TaNb2C3 (P2/m)

TaNb2C3 was modelled from TaNb2N3 (P2/m; itself made from NbN by substitution) by replacing N by C.

Structure relaxed by r2SCAN in our DFT code. Relaxed separately: PBEsol (our DFT code) and the machine-learned potential PET-OMat-S.

Computing times, on virtual CPUs of a shared Intel Xeon (Granite Rapids) server
Method | k-points | One run
r2SCAN (our DFT code) | 6×10×4 | 2.4 min on 2 CPUs
r2SCAN (VASP) | 6×10×4 | not given
PBEsol (our DFT code) | 6×10×4 | 2.8 min on 1 CPU
PET-OMat-S | n/a | under 1 s on 1 CPU
One run is the wall time to compute the 12-atom cell from scratch, at fixed geometry with those k-points, plus any analysis of its bands, orbitals and charges, which differs between methods.

The density of states is a broadened average over interpolated bands, and can be 20% or more from the value at the Fermi level itself. The formation energy's elemental references include diamond-cubic C.

The crystal is monoclinic (P2/m). Its primitive cell in POSCAR format:
TaNb2C3
1.0
5.487 0 -0.0001
0 3.162 0
-0.0002 0 7.7494
C Nb Ta
6 4 2
Direct
0.8305 0 0.8315
0.336 0.5 0.8322
0.5 0 0.5
0.664 0.5 0.1678
0 0.5 0.5
0.1695 0 0.1685
0.1645 0 0.6687
0.8355 0 0.3313
0 0.5 0
0.5 0 0
0.6678 0.5 0.6656
0.3322 0.5 0.3344

Property | r2SCAN | PBEsol | PET-OMat-S
Formation energy (eV/atom) | −0.715 | −0.655 | −0.563
Volume per atom (Å³) | 11.20 | 10.99 | 11.36
Bulk modulus (GPa) | n/a | n/a | 294
Density of states within 0.4 eV of E_F (states/eV per atom) | 0.33 | 0.34 | n/a

It has no band gap in r2SCAN, and the states at the Fermi level are mainly Nb d and Ta d.

A sample of this composition has been made, with a cell that fits Fm-3m (Demirskyi et al., 2022).

At 0 K, PET-OMat-S finds no imaginary vibration in a supercell of 24 atoms.